Relaxed structures: CoGe

Films of CoGe with (100) faces were cut to different thicknesses. Each has the bulk's composition, and bare surfaces. The in-plane lattice was held at the bulk's, and all atoms relaxed.

The (100) surface of CoGe (C2/m), 5.7 Å film, relaxed in PBEsol (GPAW):
8
Lattice="4.8724 0 0 0 3.7204 0 0 0 17.4926" pbc="T T F"
Co 2.685 1.86 6.572
Ge 0.249 1.86 6.664
Ge 2.685 0 7.899
Co 1.467 1.86 8.746
Co 3.903 1.86 8.746
Ge 0.249 0 9.594
Ge 2.685 1.86 10.829
Co 0.249 1.86 10.921

The (100) surface of CoGe (C2/m), 11.4 Å film, relaxed in PBEsol (GPAW):
16
Lattice="4.8724 0 0 0 3.7204 0 0 0 23.1825" pbc="T T F"
Ge 0.229 1.86 6.645
Co 2.699 1.86 6.557
Ge 2.682 0 7.88
Co 1.431 1.86 8.697
Co 3.87 1.86 8.766
Ge 0.264 0 9.532
Ge 2.65 1.86 10.829
Co 0.244 1.86 10.978
Co 1.72 0 12.204
Ge 4.186 0 12.354
Ge 1.699 1.86 13.65
Co 2.966 0 14.417
Co 0.532 0 14.485
Ge 4.154 1.86 15.303
Ge 1.735 0 16.537
Co 4.137 0 16.626

The (100) surface of CoGe (C2/m), 17.1 Å film, relaxed in PBEsol (GPAW):
24
Lattice="4.8724 0 0 0 3.7204 0 0 0 28.8723" pbc="T T F"
Ge 0.229 1.86 6.643
Co 2.698 1.86 6.556
Ge 2.683 0 7.879
Co 1.431 1.86 8.697
Co 3.872 1.86 8.763
Ge 0.264 0 9.531
Ge 2.648 1.86 10.823
Co 0.241 1.86 10.981
Co 1.721 0 12.193
Ge 4.167 0 12.345
Ge 1.691 1.86 13.637
Co 0.497 0 14.436
Co 2.933 0 14.436
Ge 4.175 1.86 15.236
Ge 1.7 0 16.527
Co 4.146 0 16.68
Co 0.753 1.86 17.891
Ge 3.219 1.86 18.049
Ge 0.73 0 19.341
Co 1.995 1.86 20.109
Co 4.435 1.86 20.175
Ge 3.184 0 20.994
Ge 0.765 1.86 22.23
Co 3.169 1.86 22.316
